Crystal record: Pb7SiC4 (P3m1)

This crystal was derived from Ge7SiC4 (P3m1; itself made from Ge by substitution) by replacing Ge by Pb.

We optimised the atoms and lattice with plane-wave r2SCAN in our DFT code, keeping the symmetry. For comparison we relaxed it with PBEsol (our DFT code), the machine-learned potential PET-MAD-S 1.6 and SCAN+rVV10 (VASP).

Computing times, on virtual CPUs of a shared AMD EPYC server
Method | k-points | One run
r2SCAN (our DFT code) | 10×10×2 | 2.1 min on 1 CPU
r2SCAN (GPAW) | 10×10×2 | not given
PBEsol (our DFT code) | 10×10×2 | 67 s on 1 CPU
SCAN+rVV10 (VASP) | 10×10×2 | not given
SCAN (VASP) | 10×10×2 | not given
HSE06 (our DFT code) | 10×10×2 | 1.7 min on 8 CPUs
HSE12 (our DFT code) | 10×10×2 | 1.8 min on 8 CPUs
PET-MAD-S 1.6 | n/a | under 1 s on 1 CPU
One run is the wall time to compute the 12-atom cell from scratch, at fixed geometry with those k-points, plus any analysis of its bands, orbitals and charges, which differs between methods.

The cell's proportions changed by 34% as it relaxed. A machine-learned potential finds that this structure, once disturbed, distorts and gains at least 23 meV per atom. The formation energy's elemental references include diamond-cubic C. SCAN+rVV10 is the meta-GGA SCAN with nonlocal correlation for dispersion forces. The density of states is a broadened average over interpolated bands, and can be 20% or more from the value at the Fermi level itself.

Property | r2SCAN | PBEsol | PET-MAD-S 1.6 | SCAN+rVV10
Formation energy (eV/atom) | 0.781 | 0.864 | 0.828 | 0.849
Volume per atom (Å³) | 24.54 | 23.61 | 24.40 | 23.69
Bulk modulus (GPa) | n/a | n/a | 43 | n/a
Density of states within 0.4 eV of E_F (states/eV per atom) | 0.29 | 0.32 | n/a | 0.30
Highest phonon at Γ (cm⁻¹) | n/a | 1473 | 1473 | n/a

It has no band gap in r2SCAN. It has none in HSE06 or HSE12 either.

At 0 K, PBEsol finds a vibration that is very soft or unstable. In r2SCAN it is unstable against its elements.

The crystal is trigonal (P3m1). Its primitive cell in extended XYZ format, in Å:
12
Lattice="3.6413 0 0 -1.8207 3.1535 0 0 0 25.6429" pbc="T T T"
C 0 0 0.034
C 0 0 9.744
C 0 0 18.788
C 0 0 20.102
Si 0 0 11.512
Pb 1.821 1.051 5.541
Pb 0 0 2.318
Pb 1.821 1.051 8.712
Pb 1.821 1.051 13.416
Pb 1.821 1.051 17.417
Pb 1.821 1.051 21.451
Pb 1.821 1.051 24.822